Relaxed structures: Pt4SSe7

Sheets with different numbers of (100) layers were taken from layered Pt4SSe7, stacked as in the bulk. Indices refer to the conventional cell of the ordered crystal (Pm). On the hexagonal axes of the simpler crystal in which S and Se aren't told apart, (100) is of the type {0001}. Each sheet stands free in vacuum, and its atoms and in-plane lattice relaxed.

A sheet of Pt4SSe7 (Pm), 1 layer, relaxed in PBE+D3(BJ):
12
Lattice="6.3812 0 0 0 7.3683 0 0 0 15.6008" pbc="T T F"
Se 4.251 1.825 6.453
Se 1.068 3.684 6.452
Se 4.251 5.543 6.453
S 1.065 0 6.609
Pt 3.16 0 7.801
Pt 0.012 1.819 7.788
Pt 3.197 3.684 7.784
Pt 0.012 5.549 7.788
Se 5.294 0 9.124
Se 2.129 1.856 9.14
Se 5.336 3.684 9.087
Se 2.129 5.512 9.14

A sheet of Pt4SSe7 (Pm), 2 layers, relaxed in PBE+D3(BJ):
24
Lattice="6.427 0 0 0 7.4207 0 0 0 20.4199" pbc="T T F"
Se 4.279 1.842 6.389
Se 1.078 3.71 6.386
Se 4.279 5.579 6.389
S 1.076 0 6.547
Pt 3.188 0 7.736
Pt 0.013 1.833 7.719
Pt 3.216 3.71 7.721
Pt 0.013 5.587 7.719
Se 5.342 0 9.021
Se 2.143 1.863 9.04
Se 5.372 3.71 8.982
Se 2.143 5.557 9.04
Se 4.283 1.842 11.376
Se 1.078 3.71 11.382
Se 4.283 5.578 11.376
S 1.071 0 11.514
Pt 3.18 0 12.682
Pt 0.015 1.829 12.674
Pt 3.222 3.71 12.677
Pt 0.015 5.592 12.674
Se 5.323 0 14.005
Se 2.146 1.864 14.027
Se 5.385 3.71 13.967
Se 2.146 5.556 14.027
